Relaxed structures: PbZr3O4H6

In PbZr3O4H6 at 12 GPa, every Zr atom was replaced by Ti, Sn or Hf. Each began in the structure of PbZr3O4H6, and the atoms and the lattice relaxed at 12 GPa within its symmetry.

PbZr3O4H6 (Fm-3m), at 12 GPa, relaxed in PBEsol (GPAW):
{"group": "Fm-3m", "cell": {"a": 10.319}, "sites": [["H", "48i", 0, 0.1599, 0.3401], ["O", "32f", 0.121, 0.121, 0.121], ["Pb", "8c", 0.25, 0.25, 0.25], ["Zr", "24e", 0, 0, 0.2321]]}

PbTi3O4H6 (Fm-3m), at 12 GPa, relaxed in PBEsol (GPAW):
{"group": "Fm-3m", "cell": {"a": 9.85}, "sites": [["H", "48i", 0, 0.1549, 0.3451], ["O", "32f", 0.1196, 0.1196, 0.1196], ["Pb", "8c", 0.25, 0.25, 0.25], ["Ti", "24e", 0, 0, 0.2297]]}

PbSn3O4H6 (Fm-3m), at 12 GPa, relaxed in PBEsol (GPAW):
{"group": "Fm-3m", "cell": {"a": 10.335}, "sites": [["H", "48i", 0, 0.1529, 0.3471], ["O", "32f", 0.1207, 0.1207, 0.1207], ["Pb", "8c", 0.25, 0.25, 0.25], ["Sn", "24e", 0, 0, 0.2368]]}
